Relaxed structures: HfZrW4

In HfZrW4, every Zr atom was replaced by Ti or Ta. Each began in the structure of HfZrW4, and the atoms and the lattice relaxed within its symmetry.

HfTaW4 (F-43m), held on the lattice of HfZrW4, relaxed in PBE (VASP):
{"group": "F-43m", "cell": {"a": 7.638}, "sites": [["Hf", "4a", 0, 0, 0], ["Ta", "4c", 0.25, 0.25, 0.25], ["W", "16e", 0.1249, 0.1249, 0.6249]]}
